Tetragonal Pt5Co4Pd from first principles

Pt5Co4Pd was modelled from Fe5Co4Pd (P4/m; itself made from CoFe by substitution) by replacing Fe by Pt.

How was it computed?
The geometry is from PBEsol (VASP, 500 eV cutoff) under symmetry constraints. Single-point runs followed with r2SCAN (VASP). Values from the machine-learned potential MACE-MPA-0 follow a separate relaxation.

Computing times, on virtual CPUs of a shared server
Method | k-points | One run
PBEsol (VASP) | 6×6×12 | 3.1 min on 6 CPUs
r2SCAN (VASP) | 6×6×12 | 17 min on 8 CPUs
MACE-MPA-0 | n/a | under 1 s on 1 CPU
One run is the wall time to compute the 10-atom cell from scratch, at fixed geometry with those k-points, plus any analysis of its bands, orbitals and charges, which differs between methods.

A machine-learned potential finds that this structure, once disturbed, distorts and gains at least 92 meV per atom. The density of states is a broadened average over interpolated bands, and can be 20% or more from the value at the Fermi level itself. The spins were started parallel, and another order may lie lower.

What does the calculation predict?
Property | PBEsol | MACE-MPA-0 | r2SCAN
Spin moment per atom (μB) | 0.97 | n/a | 1.07
Volume per atom (Å³) | 13.50 | 14.22 | n/a
Density of states at E_F (states/eV per atom) | 1.43 | n/a | 0.96

It has no band gap in PBEsol, and the states at the Fermi level are mainly Co d and Pt d.

What is known of its stability?
At 0 K, MACE-MPA-0 finds it unstable against strain.

Where are the atoms?
The crystal is tetragonal (P4/m). Its primitive cell in fractional coordinates:
a, b, c = 7.091, 7.091, 2.684 Å; α, β, γ = 90°, 90°, 90°
Pt 0.099 0.3362 0
Pt 0.901 0.6638 0
Pt 0.6638 0.099 0
Pt 0.5 0.5 0
Pt 0.3362 0.901 0
Co 0.7903 0.3727 0.5
Co 0.6273 0.7903 0.5
Co 0.3727 0.2097 0.5
Co 0.2097 0.6273 0.5
Pd 0 0 0.5